Computed properties of HfVB2 (Pmn21)

This crystal was built from HfTiB2 (Pmn21; itself made from TiB by substitution) by replacing Ti by V.

Method
Structure relaxed by PBEsol in a DFT program. Relaxed separately: the machine-learned potential PET-OMAD-S.

Computing times, on virtual CPUs of a shared Intel Xeon (Granite Rapids) server
Method | k-points | One run
PBEsol | 11×6×7 | 1.7 min on 1 CPU
r2SCAN | 11×6×7 | 62 s on 1 CPU
PET-OMAD-S | n/a | under 1 s on 1 CPU
One run is the wall time to compute the 8-atom cell from scratch, at fixed geometry with those k-points, plus any analysis of its bands, orbitals and charges, which differs between methods.

The density of states is a broadened average over interpolated bands, and can be 20% or more from the value at the Fermi level itself.

Structure
The crystal is orthorhombic (Pmn21). Its primitive cell in fractional coordinates:
a, b, c = 3.071, 6.078, 4.619 Å; α, β, γ = 90°, 90°, 90°
B 0 0.202 0.9091
B 0.5 0.2597 0.1027
B 0.5 0.798 0.4091
B 0 0.7403 0.6027
V 0 0.065 0.3713
V 0.5 0.935 0.8713
Hf 0.5 0.4138 0.617
Hf 0 0.5862 0.117

Properties
Property | Method and value
Formation energy (eV/atom) | PBEsol gives −0.755, PET-OMAD-S gives −0.755
Volume per atom (Å³) | PBEsol gives 10.78, PET-OMAD-S gives 10.77
Bulk modulus (GPa) | PET-OMAD-S gives 211
Density of states at E_F (states/eV per atom) | PBEsol gives 0.41

It has no band gap in PBEsol, and the states at the Fermi level are mainly V d and Hf d.

Stability
At 0 K, PET-OMAD-S finds no imaginary vibration in a supercell of 32 atoms.